Relaxed structures: CoFe

Films of CoFe with (010) faces were cut to different thicknesses. Each has the bulk's composition, and bare surfaces. Indices refer to the conventional cell of the ordered crystal (P21/m). On the cubic axes of the simpler crystal in which Fe and Co aren't told apart, (010) is of the type {110}. The in-plane lattice was held at the bulk's, and all atoms relaxed.

The (010) surface of CoFe (P21/m), 5.9 Å film, spin-polarized, relaxed in PBEsol (GPAW):
6
Lattice="4.649 -0.0034 0 -0.4433 2.3958 0 0 0 16.9452" pbc="T T F"
Fe 1.668 0.306 6.482
Co 3.772 1.496 6.558
Co 0.445 0.898 8.473
Fe 2.524 2.097 8.473
Co 3.772 1.496 10.387
Fe 1.668 0.306 10.463

The (010) surface of CoFe (P21/m), 7.9 Å film, spin-polarized, relaxed in PBEsol (GPAW):
8
Lattice="4.649 -0.0034 0 -0.4433 2.3958 0 0 0 18.9178" pbc="T T F"
Fe 1.668 0.304 6.481
Co 3.767 1.497 6.553
Co 0.439 0.883 8.456
Fe 2.53 2.095 8.459
Fe 1.676 0.297 10.458
Co 3.767 1.51 10.462
Co 0.438 0.896 12.365
Fe 2.538 2.089 12.437

The (010) surface of CoFe (P21/m), 9.9 Å film, spin-polarized, relaxed in PBEsol (GPAW):
10
Lattice="4.649 -0.0034 0 -0.4433 2.3958 0 0 0 20.8903" pbc="T T F"
Fe 1.668 0.305 6.479
Co 3.769 1.5 6.548
Co 0.439 0.883 8.447
Fe 2.53 2.097 8.457
Fe 1.669 0.302 10.445
Co 3.778 1.512 10.445
Co 0.439 0.883 12.444
Fe 2.53 2.097 12.434
Co 3.769 1.5 14.343
Fe 1.668 0.305 14.412

The (010) surface of CoFe (P21/m), 11.8 Å film, spin-polarized, relaxed in PBEsol (GPAW):
12
Lattice="4.649 -0.0034 0 -0.4433 2.3958 0 0 0 22.8629" pbc="T T F"
Fe 1.666 0.304 6.47
Co 3.766 1.499 6.542
Co 0.442 0.88 8.443
Fe 2.53 2.097 8.451
Fe 1.667 0.299 10.443
Co 3.773 1.515 10.436
Co 0.432 0.877 12.427
Fe 2.539 2.094 12.42
Fe 1.676 0.296 14.412
Co 3.764 1.513 14.42
Co 0.44 0.893 16.321
Fe 2.539 2.088 16.393
